Relaxed structures: TiSn3S6Se2

In TiSn3S6Se2, every Ti atom was replaced by Zr or Hf. Each began in the structure of TiSn3S6Se2, and the atoms and the lattice relaxed within its symmetry.

TiSn3S6Se2 (R-3m), relaxed in PBEsol:
{"group": "R-3m", "cell": {"a": 7.49, "c": 17.158}, "sites": [["S", "18h", 0.0202, 0.5101, 0.2461], ["Se", "6c", 0, 0, 0.2398], ["Sn", "9e", 0, 0.5, 0], ["Ti", "3b", 0, 0, 0.5]]}

ZrSn3S6Se2 (R-3m), relaxed in PBEsol:
{"group": "R-3m", "cell": {"a": 7.482, "c": 17.822}, "sites": [["S", "18h", 0.0102, 0.5051, 0.2506], ["Se", "6c", 0, 0, 0.2435], ["Sn", "9e", 0, 0.5, 0], ["Zr", "3b", 0, 0, 0.5]]}

HfSn3S6Se2 (R-3m), relaxed in PBEsol:
{"group": "R-3m", "cell": {"a": 7.485, "c": 17.73}, "sites": [["Hf", "3b", 0, 0, 0.5], ["S", "18h", 0.0118, 0.5059, 0.2499], ["Se", "6c", 0, 0, 0.2432], ["Sn", "9e", 0, 0.5, 0]]}

ZrSn3S6Se2 (R-3m), held on the lattice of TiSn3S6Se2, relaxed in r2SCAN:
{"group": "R-3m", "cell": {"a": 7.535, "c": 17.451}, "sites": [["S", "18h", 0.0102, 0.5051, 0.251], ["Se", "6c", 0, 0, 0.2426], ["Sn", "9e", 0, 0.5, 0], ["Zr", "3b", 0, 0, 0.5]]}

ZrSn3S6Se2 (R-3m), held on the lattice of TiSn3S6Se2, relaxed in PBEsol:
{"group": "R-3m", "cell": {"a": 7.49, "c": 17.158}, "sites": [["S", "18h", 0.0067, 0.5034, 0.2496], ["Se", "6c", 0, 0, 0.2402], ["Sn", "9e", 0, 0.5, 0], ["Zr", "3b", 0, 0, 0.5]]}
